Relaxed structures: VNbO4

In VNbO4, every V atom was replaced by Al, Ti, Cr or Y. Each began in the structure of VNbO4, and the atoms and the lattice relaxed within its symmetry.

AlNbO4 (Imm2), held on the lattice of VNbO4, relaxed in PBE (VASP):
{"group": "Imm2", "cell": {"a": 3.999, "b": 6.218, "c": 8.726}, "sites": [["Al", "2a", 0, 0, 0.8638], ["Nb", "2b", 0, 0.5, 0.6386], ["O", "2a", 0, 0, 0.0784], ["O", "2b", 0, 0.5, 0.4111], ["O", "4d", 0, 0.2502, 0.7541]]}
